Relaxed structures: Sr2In2O5

Films of Sr2In2O5 with (100) faces were cut to different thicknesses. Each has the bulk's composition, and bare surfaces. Indices refer to the conventional cell of the ordered crystal (C2/m). The in-plane lattice was held at the bulk's, and all atoms relaxed.

Sr2In2O5 (C2/m), relaxed in HSE06:
{"group": "C2/m", "cell": {"a": 11.639, "b": 4.1, "c": 6.703, "beta": 123.99}, "sites": [["In", "4i", 0.1113, 0, 0.8068], ["O", "2a", 0, 0, 0], ["O", "4i", 0.1218, 0, 0.5004], ["O", "4i", 0.1501, 0.5, 0.917], ["Sr", "4i", 0.1246, 0.5, 0.2737]]}

Sr2In2O5 (C2/m), relaxed in r2SCAN+rVV10:
{"group": "C2/m", "cell": {"a": 11.564, "b": 4.12, "c": 6.658, "beta": 123.76}, "sites": [["In", "4i", 0.1119, 0, 0.8085], ["O", "2a", 0, 0, 0], ["O", "4i", 0.1221, 0, 0.4994], ["O", "4i", 0.1503, 0.5, 0.9158], ["Sr", "4i", 0.1242, 0.5, 0.2754]]}

The (100) surface of Sr2In2O5 (C2/m), 4.8 Å film, relaxed in HSE06:
9
Lattice="6.7027 0 0 0 4.0999 0 0 0 15.8899" pbc="T T F"
Sr 4.266 0 6.646
O 1.726 0 6.67
O 5.79 2.05 6.723
In 1.166 2.05 7.033
O 3.233 2.05 7.945
In 5.3 2.05 8.856
Sr 2.2 0 9.244
O 4.74 0 9.219
O 0.676 2.05 9.167

The (100) surface of Sr2In2O5 (C2/m), 4.8 Å film, relaxed in PBEsol:
9
Lattice="6.692 0 0 0 4.1032 0 0 0 15.8899" pbc="T T F"
O 1.75 0 6.692
Sr 4.263 0 6.656
O 5.768 2.052 6.714
In 1.16 2.052 7.029
O 3.228 2.052 7.945
In 5.295 2.052 8.861
Sr 2.192 0 9.234
O 4.705 0 9.198
O 0.688 2.052 9.176

The (100) surface of Sr2In2O5 (C2/m), 4.8 Å film, relaxed in r2SCAN:
9
Lattice="6.6939 0 0 0 4.1242 0 0 0 15.8899" pbc="T T F"
Sr 4.268 0 6.636
O 1.726 0 6.689
O 5.781 2.062 6.714
In 1.169 2.062 7.034
O 3.228 2.062 7.945
In 5.288 2.062 8.856
O 4.731 0 9.201
O 0.676 2.062 9.176
Sr 2.189 0 9.253

The (100) surface of Sr2In2O5 (C2/m), 4.8 Å film, relaxed in r2SCAN+rVV10:
9
Lattice="6.6585 0 0 0 4.12 0 0 0 15.8899" pbc="T T F"
Sr 4.251 0 6.636
O 1.716 0 6.69
O 5.748 2.06 6.713
In 1.166 2.06 7.034
O 3.211 2.06 7.945
In 5.256 2.06 8.856
O 4.707 0 9.2
O 0.674 2.06 9.177
Sr 2.172 0 9.254

The (100) surface of Sr2In2O5 (C2/m), 9.6 Å film, relaxed in HSE06:
18
Lattice="6.7027 0 0 0 4.0999 0 0 0 20.702" pbc="T T F"
O 1.701 0 6.563
Sr 4.288 0 6.62
O 5.755 2.05 6.783
In 1.129 2.05 6.989
O 3.226 2.05 7.891
In 5.222 2.05 8.989
Sr 2.242 0 9.13
O 0.654 2.05 9.141
O 4.757 0 9.366
O 4.941 2.05 11.336
O 2.341 0 11.561
Sr 0.754 2.05 11.572
In 4.476 0 11.713
O 6.472 0 12.811
In 1.866 0 13.713
O 3.944 0 13.919
O 1.295 2.05 14.139
Sr 5.41 2.05 14.082

The (100) surface of Sr2In2O5 (C2/m), 9.6 Å film, relaxed in PBEsol:
18
Lattice="6.692 0 0 0 4.1032 0 0 0 20.702" pbc="T T F"
O 1.738 0 6.574
Sr 4.289 0 6.64
O 5.745 2.052 6.789
In 1.14 2.052 6.985
O 3.233 2.052 7.888
In 5.229 2.052 8.998
Sr 2.236 0 9.128
O 0.68 2.052 9.152
O 4.738 0 9.37
O 4.945 2.052 11.332
O 2.311 0 11.55
Sr 0.755 2.052 11.574
In 4.454 0 11.704
O 6.45 0 12.814
In 1.85 0 13.717
O 3.938 0 13.913
O 1.252 2.052 14.128
Sr 5.394 2.052 14.062

The (100) surface of Sr2In2O5 (C2/m), 9.6 Å film, relaxed in r2SCAN:
18
Lattice="6.6939 0 0 0 4.1242 0 0 0 20.702" pbc="T T F"
O 1.71 0 6.568
Sr 4.298 0 6.615
O 5.75 2.062 6.778
In 1.139 2.062 6.983
O 3.228 2.062 7.89
In 5.214 2.062 8.994
Sr 2.233 0 9.128
O 0.661 2.062 9.142
O 4.759 0 9.367
O 4.926 2.062 11.335
O 2.33 0 11.56
Sr 0.758 2.062 11.574
In 4.471 0 11.708
O 6.457 0 12.812
In 1.852 0 13.719
O 3.935 0 13.924
O 1.281 2.062 14.134
Sr 5.387 2.062 14.087

The (100) surface of Sr2In2O5 (C2/m), 9.6 Å film, relaxed in r2SCAN+rVV10:
18
Lattice="6.6585 0 0 0 4.12 0 0 0 20.702" pbc="T T F"
O 1.705 0 6.575
Sr 4.284 0 6.624
O 5.721 2.06 6.783
In 1.141 2.06 6.989
O 3.213 2.06 7.901
In 5.185 2.06 9
Sr 2.218 0 9.132
O 0.662 2.06 9.146
O 4.74 0 9.371
O 4.894 2.06 11.331
O 2.314 0 11.556
Sr 0.758 2.06 11.57
In 4.449 0 11.701
O 6.421 0 12.801
In 1.835 0 13.713
O 3.913 0 13.919
O 1.27 2.06 14.127
Sr 5.35 2.06 14.078

The (100) surface of Sr2In2O5 (C2/m), 14.4 Å film, relaxed in HSE06:
27
Lattice="6.7027 0 0 0 4.0999 0 0 0 25.5141" pbc="T T F"
O 1.686 0 6.559
Sr 4.277 0 6.618
O 5.747 2.05 6.785
In 1.122 2.05 6.983
O 3.208 2.05 7.877
In 5.214 2.05 8.983
Sr 2.23 0 9.121
O 0.65 2.05 9.143
O 4.736 0 9.339
O 4.925 2.05 11.288
O 2.327 0 11.587
Sr 0.788 2.05 11.554
In 4.446 0 11.683
O 6.465 0 12.757
In 1.782 0 13.831
O 3.901 0 13.927
Sr 5.441 2.05 13.96
O 1.303 2.05 14.226
O 1.492 0 16.175
Sr 3.999 0 16.393
O 5.578 2.05 16.371
In 1.014 2.05 16.531
O 3.02 2.05 17.637
In 5.106 2.05 18.531
O 0.481 2.05 18.729
Sr 1.951 0 18.896
O 4.542 0 18.955

The (100) surface of Sr2In2O5 (C2/m), 14.4 Å film, relaxed in PBEsol:
27
Lattice="6.692 0 0 0 4.1032 0 0 0 25.5141" pbc="T T F"
O 1.736 0 6.58
Sr 4.289 0 6.645
O 5.75 2.052 6.797
In 1.145 2.052 6.988
O 3.228 2.052 7.881
In 5.234 2.052 8.996
Sr 2.237 0 9.13
O 0.688 2.052 9.164
O 4.729 0 9.347
O 4.939 2.052 11.288
O 2.31 0 11.586
Sr 0.792 2.052 11.564
In 4.439 0 11.681
O 6.455 0 12.757
In 1.779 0 13.833
O 3.908 0 13.928
Sr 5.426 2.052 13.95
O 1.279 2.052 14.226
O 1.489 0 16.168
Sr 3.981 0 16.384
O 5.53 2.052 16.351
In 0.985 2.052 16.518
O 2.99 2.052 17.633
In 5.073 2.052 18.526
O 0.468 2.052 18.717
Sr 1.929 0 18.869
O 4.482 0 18.934

The (100) surface of Sr2In2O5 (C2/m), 14.4 Å film, relaxed in r2SCAN:
27
Lattice="6.6939 0 0 0 4.1242 0 0 0 25.5141" pbc="T T F"
O 1.704 0 6.565
Sr 4.296 0 6.612
O 5.753 2.062 6.778
In 1.142 2.062 6.977
O 3.22 2.062 7.876
In 5.216 2.062 8.985
Sr 2.229 0 9.121
O 0.666 2.062 9.146
O 4.747 0 9.336
O 4.917 2.062 11.284
O 2.322 0 11.586
Sr 0.799 2.062 11.558
In 4.448 0 11.677
O 6.457 0 12.757
In 1.772 0 13.837
O 3.898 0 13.928
Sr 5.421 2.062 13.956
O 1.303 2.062 14.23
O 1.473 0 16.178
Sr 3.991 0 16.393
O 5.554 2.062 16.368
In 1.004 2.062 16.529
O 3 2.062 17.638
In 5.078 2.062 18.537
O 0.467 2.062 18.736
Sr 1.924 0 18.902
O 4.516 0 18.949

The (100) surface of Sr2In2O5 (C2/m), 14.4 Å film, relaxed in r2SCAN+rVV10:
27
Lattice="6.6585 0 0 0 4.12 0 0 0 25.5141" pbc="T T F"
O 1.699 0 6.578
Sr 4.281 0 6.63
O 5.723 2.06 6.793
In 1.142 2.06 6.991
O 3.205 2.06 7.896
In 5.187 2.06 9
Sr 2.213 0 9.134
O 0.666 2.06 9.159
O 4.728 0 9.349
O 4.889 2.06 11.289
O 2.307 0 11.589
Sr 0.802 2.06 11.565
In 4.428 0 11.678
O 6.423 0 12.757
In 1.759 0 13.836
O 3.88 0 13.925
Sr 5.385 2.06 13.949
O 1.298 2.06 14.225
O 1.459 0 16.165
Sr 3.974 0 16.38
O 5.521 2.06 16.355
In 1 2.06 16.514
O 2.982 2.06 17.618
In 5.045 2.06 18.523
O 0.464 2.06 18.722
Sr 1.906 0 18.884
O 4.488 0 18.936

The (100) surface of Sr2In2O5 (C2/m), 19.2 Å film, relaxed in HSE06:
36
Lattice="6.7027 0 0 0 4.0999 0 0 0 30.3262" pbc="T T F"
O 1.683 0 6.552
Sr 4.274 0 6.609
O 5.743 2.05 6.775
In 1.118 2.05 6.975
O 3.205 2.05 7.869
In 5.211 2.05 8.973
Sr 2.226 0 9.115
O 0.646 2.05 9.134
O 4.733 0 9.329
O 4.916 2.05 11.278
Sr 0.78 2.05 11.547
O 2.325 0 11.584
In 4.444 0 11.672
O 6.45 0 12.74
In 1.778 0 13.823
O 3.898 0 13.932
Sr 5.431 2.05 13.951
O 1.283 2.05 14.199
O 1.475 0 16.127
Sr 4.03 0 16.375
O 5.562 2.05 16.394
In 0.98 2.05 16.503
O 3.011 2.05 17.586
O 0.433 2.05 18.742
In 5.017 2.05 18.654
Sr 1.978 0 18.779
O 4.545 0 19.048
O 4.728 2.05 20.997
O 2.112 0 21.192
Sr 0.532 2.05 21.212
In 4.25 0 21.353
O 6.256 0 22.457
In 1.64 0 23.352
O 3.717 0 23.551
Sr 5.187 2.05 23.717
O 1.075 2.05 23.774

The (100) surface of Sr2In2O5 (C2/m), 19.2 Å film, relaxed in PBEsol:
36
Lattice="6.692 0 0 0 4.1032 0 0 0 30.3262" pbc="T T F"
O 1.745 0 6.578
Sr 4.297 0 6.642
O 5.758 2.052 6.792
In 1.154 2.052 6.985
O 3.236 2.052 7.879
In 5.241 2.052 8.992
Sr 2.245 0 9.129
O 0.695 2.052 9.161
O 4.738 0 9.342
O 4.941 2.052 11.285
O 2.32 0 11.59
Sr 0.795 2.052 11.563
In 4.449 0 11.678
O 6.452 0 12.746
In 1.786 0 13.829
O 3.917 0 13.941
Sr 5.428 2.052 13.951
O 1.272 2.052 14.204
O 1.482 0 16.122
Sr 4.017 0 16.375
O 5.529 2.052 16.385
In 0.968 2.052 16.497
O 2.994 2.052 17.58
In 4.997 2.052 18.648
O 0.434 2.052 18.736
Sr 1.958 0 18.763
O 4.505 0 19.041
O 4.708 2.052 20.984
O 2.058 0 21.166
Sr 0.509 2.052 21.197
In 4.205 0 21.334
O 6.21 0 22.447
In 1.6 0 23.341
O 3.688 0 23.534
O 1.009 2.052 23.748
Sr 5.149 2.052 23.684

The (100) surface of Sr2In2O5 (C2/m), 19.2 Å film, relaxed in r2SCAN:
36
Lattice="6.6939 0 0 0 4.1242 0 0 0 30.3262" pbc="T T F"
O 1.701 0 6.558
Sr 4.291 0 6.604
O 5.748 2.062 6.769
In 1.137 2.062 6.97
O 3.216 2.062 7.869
In 5.212 2.062 8.976
Sr 2.226 0 9.115
O 0.662 2.062 9.137
O 4.744 0 9.329
O 4.912 2.062 11.276
O 2.324 0 11.584
Sr 0.795 2.062 11.551
In 4.45 0 11.666
O 6.447 0 12.739
In 1.773 0 13.828
O 3.901 0 13.934
Sr 5.416 2.062 13.948
O 1.288 2.062 14.201
O 1.467 0 16.125
Sr 4.033 0 16.379
O 5.547 2.062 16.392
In 0.981 2.062 16.498
O 3.001 2.062 17.587
O 0.431 2.062 18.742
In 4.999 2.062 18.66
Sr 1.959 0 18.775
O 4.537 0 19.05
O 4.705 2.062 20.998
O 2.093 0 21.189
Sr 0.529 2.062 21.211
In 4.236 0 21.35
O 6.232 0 22.457
In 1.618 0 23.356
O 3.7 0 23.557
Sr 5.157 2.062 23.722
O 1.054 2.062 23.768

The (100) surface of Sr2In2O5 (C2/m), 19.2 Å film, relaxed in r2SCAN+rVV10:
36
Lattice="6.6585 0 0 0 4.12 0 0 0 30.3262" pbc="T T F"
O 1.7 0 6.585
Sr 4.281 0 6.631
O 5.723 2.06 6.793
In 1.142 2.06 6.994
O 3.206 2.06 7.899
In 5.187 2.06 9.001
Sr 2.214 0 9.138
O 0.666 2.06 9.16
O 4.729 0 9.351
O 4.885 2.06 11.292
O 2.311 0 11.596
Sr 0.799 2.06 11.567
In 4.432 0 11.678
O 6.416 0 12.75
In 1.762 0 13.835
O 3.886 0 13.939
Sr 5.383 2.06 13.951
O 1.287 2.06 14.205
O 1.453 0 16.121
Sr 4.015 0 16.375
O 5.513 2.06 16.387
In 0.978 2.06 16.491
O 2.982 2.06 17.576
In 4.966 2.06 18.648
O 0.429 2.06 18.73
Sr 1.941 0 18.759
O 4.513 0 19.035
O 4.669 2.06 20.975
O 2.073 0 21.166
Sr 0.526 2.06 21.189
In 4.211 0 21.326
O 6.192 0 22.427
In 1.598 0 23.332
O 3.676 0 23.533
O 1.04 2.06 23.741
Sr 5.118 2.06 23.695
